ZrHf2W (P4/mmm)

ZrHf2W was built from ZrTi2W (P4/mmm) by replacing Ti by Hf.

How was it computed?
PBEsol: plane-wave DFT (our DFT code), gave the structure
PET-OMat-S: machine-learned potential, relaxed for itself

Computing times, on virtual CPUs of a shared AMD EPYC server
Method | k-points | One run
PBEsol (our DFT code) | 12×12×6 | 34 s on 1 CPU
r2SCAN (our DFT code) | 12×12×6 | 56 s on 1 CPU
MS-PBEl (VASP) | 12×12×6 | not given
HSE06 (our DFT code) | 10×10×5 | 48 s on 4 CPUs
HISS (our DFT code) | 10×10×5 | 51 s on 4 CPUs
PET-OMat-S | n/a | under 1 s on 1 CPU
One run is the wall time to compute the 4-atom cell from scratch, at fixed geometry with those k-points, plus any analysis of its bands, orbitals and charges, which differs between methods.

The plasma energy is the unscreened one, from the bands' slopes on the Fermi surface, which was sampled on a fine grid of its own, and not on the k-mesh. It is not the plasmon's energy, which is shifted by transitions between bands. Among metals that have been measured, Drude fits to optical data mostly come within 10% of such values for simple and noble metals. They are up to about 40% lower for transition metals and their compounds, and lower still for strongly correlated ones. The mean over directions is a root mean square. Spin-orbit coupling can matter with Hf and W: in tests on metals with 5d elements, it lowered the plasma energy by 5% typically and 17% at most. The product ρλ of resistivity and mean free path follows from the Fermi surface alone, which was sampled on a fine grid of its own, and not on the k-mesh. It assumes one mean free path λ for all electrons, and gives neither ρ nor λ by itself. The smaller it is, the less resistivity a thin film's or wire's surfaces add. As a guide to real films it is rough: among metals that have been measured, fits to resistivity against thickness match it for some, and are larger for most, at times tenfold. The mean over directions is a harmonic one, and can be far from the value in any one direction: here the values in the basal plane and along c differ by a factor of up to 2.2. Spin-orbit coupling can matter with Hf and W: in tests on W and Pt, it raised ρλ by 10 to 25%.

What does the calculation predict?
Formation energy (eV/atom): PBEsol gives 0.095, PET-OMat-S gives 0.107
Volume per atom (Å³): PBEsol gives 19.92, PET-OMat-S gives 20.86
Drude plasma energy (mean over directions), in eV: PBEsol gives 5.77
Resistivity times mean free path, ρλ (mean over directions), in 10⁻¹⁶ Ω m²: PBEsol gives 6.40

It has no band gap in PBEsol, and the states at the Fermi level are mainly Hf d, Zr d and W d. It has none in HSE06 or HISS either.

What is known of its stability?
At 0 K, PBEsol finds no imaginary vibration in a supercell of 128 atoms, though r2SCAN in our DFT code finds an imaginary vibration in a supercell of 128 atoms, which may only come from too few k-points. In PBEsol it is unstable against its elements.

Where are the atoms?
The crystal is tetragonal (P4/mmm). Its primitive cell in extended XYZ format, in Å:
4
Lattice="3.3276 0 0 0 3.3276 0 0 0 7.1952" pbc="T T T"
Hf 1.664 1.664 2.028
Hf 1.664 1.664 5.167
Zr 0 0 0
W 0 0 3.598